Magnetic moments of NdFe3B4O12 (C2)

The starting structure is Materials Project mp-18936.

Method
VASP relaxed the atoms and the lattice in PBE+U, with PBE PAW potentials (B, O, Fe_pv, Nd_3), a 520 eV cutoff, Gaussian smearing of 0.05 eV, U = 5.3 eV on Fe d and 4×4×4 k-points along the computed cell's own vectors. r2SCAN was run once at that geometry, with no U, from the same starting spins. The spins are collinear and spin–orbit coupling is left out, so no moment has an orbital part. An atom's moment is the part within a sphere round it, so the atoms' moments needn't add up to the cell's. In a test, such moments on V to Ni lay typically 0.2 to 0.4 μB from measured ordered moments. In a test, a search of spin orders like the one below ended with antiparallel spins for three in four known antiferromagnets, and with parallel ones for seven in eight ferromagnets.

Computing times, on virtual CPUs of a shared Intel Xeon server
Method | k-points | Work | Runs | Total CPU time
PBE+U (VASP) | 4×4×4 | 1 cell of 20 atoms, relaxed | 5 | 64 min
r2SCAN (VASP) | 4×4×4 | 1 cell of 20 atoms, fixed geometry | 1 | 37 min
A total includes any relaxation, mostly from another method's geometry, and further runs for band edges, spin states, other properties or references, whose cells and meshes can differ.

The relaxed crystal lies within 0.1 Å of the higher symmetry R32. In a test of crystals so near a higher symmetry, about one in twenty had stopped over 1 meV per atom short of its minimum. The 4f electrons of Nd are frozen in the core, as in Nd³⁺, so no computed moment includes theirs. By Hund's rules the free ion has 3.27 μB, from spin and orbit together, and a crystal's field can lower that. The PBE+U formation energy is against the pure elements, each relaxed by the same method but with no U on Fe. It includes the fitted corrections of Wang et al. (2021) that the Materials Project uses: −0.687 eV for each O and −2.256 eV for each Fe. In a test on known compounds, such values lay typically 0.05 eV per atom from measured enthalpies, and over 0.18 in one case of ten. It doesn't show whether the crystal is stable against other compounds.

Structure
The crystal is monoclinic, C2 (No. 5), with a = 7.591 Å, b = 9.690 Å, c = 6.152 Å, β = 112.5°. These and the sites are of the conventional cell, and the computed one has 20 atoms.

Element | Site | Position | Spin moment in PBE+U, without the 4f electrons of Nd (μB) | Spin moment in r2SCAN, without the 4f electrons of Nd (μB)
B | 4c | 0.2234, 0.2765, 0.0530 | 0.00 | 0.00
B | 2b | 0, 0.9468, 1/2 | 0.02 | 0.02
B | 2b | 0, 0.5002, 1/2 | 0.01 | 0.01
O | 4c | 0.2083, 0.4179, 0.0282 | −0.08 | −0.10
O | 4c | 0.0905, 0.8806, 0.3731 | 0.08 | 0.11
O | 4c | 0.1724, 0.2015, 0.2103 | 0.08 | 0.11
O | 2b | 0, 0.3569, 1/2 | 0.15 | 0.19
O | 4c | 0.0717, 0.5721, 0.3560 | 0.00 | 0.01
O | 2b | 0, 0.0902, 1/2 | 0.13 | 0.17
O | 4c | 0.2053, 0.7041, 0.0909 | 0.00 | 0.00
Fe | 4c | 0.2247, 0.2249, 0.5506 | 4.36 | 4.20
Fe | 2a | 0, 0.5502, 0 | −4.35 | −4.19
Nd | 2a | 0, 0.0007, 0 | 0.01 | 0.01

Results
Property | Method and value
Net spin moment of the 20-atom cell, without the 4f electrons of Nd | PBE+U gives 5.00 μB, r2SCAN gives 5.00 μB
Formation energy | PBE+U gives −2.581 eV/atom
Volume | PBE+U gives 10.45 Å³ per atom

In PBE+U the state given has antiparallel spins that don't cancel, and a gap at the computed k-points. Its spins started with sizes of 5 μB on Fe. The crystal was first relaxed from a start with parallel spins, and one other pattern of signs was then tried at that geometry. That lay 15 meV per atom of Fe below the first state, so it was relaxed in its turn and is the one given. The first had parallel spins, with a net moment of 15.00 μB for this cell. An order that wasn't tried may lie lower. The relaxation kept the symmetry of the atoms and their starting spins. Any distortions of under 0.02 Å were then averaged out. The crystal started in the space group R32 and ended in C2. That change may belong to this one state at 0 K, and need not be seen in a sample.